Orthorhombic MnAuCoNi5 from first principles

MnAuCoNi5 was derived from MnPtPdNi5 (Pmmm; itself made from MnNi3 by substitution) by replacing Pd by Co, then replacing Pt by Au.

We optimised the atoms and lattice with plane-wave PBEsol in VASP, keeping the symmetry. We then ran r2SCAN (VASP) on the result. For comparison we relaxed it with the machine-learned potential SevenNet-0.

Computing times, on virtual CPUs of a shared server
Method | k-points | One run
PBEsol (VASP) | 10×7×7 | 3 min on 8 CPUs
r2SCAN (VASP) | 10×7×7 | 5.2 min on 12 CPUs
SevenNet-0 | n/a | under 1 s on 1 CPU
One run is the wall time to compute the 8-atom cell from scratch, at fixed geometry with those k-points, plus any analysis of its bands, orbitals and charges, which differs between methods.

The density of states is a broadened average over interpolated bands, and can be 20% or more from the value at the Fermi level itself. The formation energy's elemental references include antiferromagnetic fcc Mn. The spins were started parallel, and another order may lie lower.

The crystal is orthorhombic (Pmmm). Its primitive cell in fractional coordinates:
a, b, c = 3.55, 5.107, 5.053 Å; α, β, γ = 90°, 90°, 90°
Mn 0 0.5 0.5
Ni 0.5 0.2602 0.7434
Ni 0.5 0.2602 0.2566
Ni 0 0 0.5
Ni 0.5 0.7398 0.2566
Ni 0.5 0.7398 0.7434
Co 0 0.5 0
Au 0 0 0

Property | PBEsol | SevenNet-0 | r2SCAN
Formation energy (eV/atom) | 0.034 | 0.058 | n/a
Spin moment per atom (μB) | 0.90 | n/a | 1.08
Volume per atom (Å³) | 11.45 | 11.83 | n/a
Bulk modulus (GPa) | n/a | 184 | n/a
Density of states at E_F (states/eV per atom) | 1.19 | n/a | 0.76

It has no band gap in PBEsol, and the states at the Fermi level are mainly Ni d.

At 0 K, SevenNet-0 finds no imaginary vibration in a supercell of 64 atoms. In PBEsol it is unstable against its elements.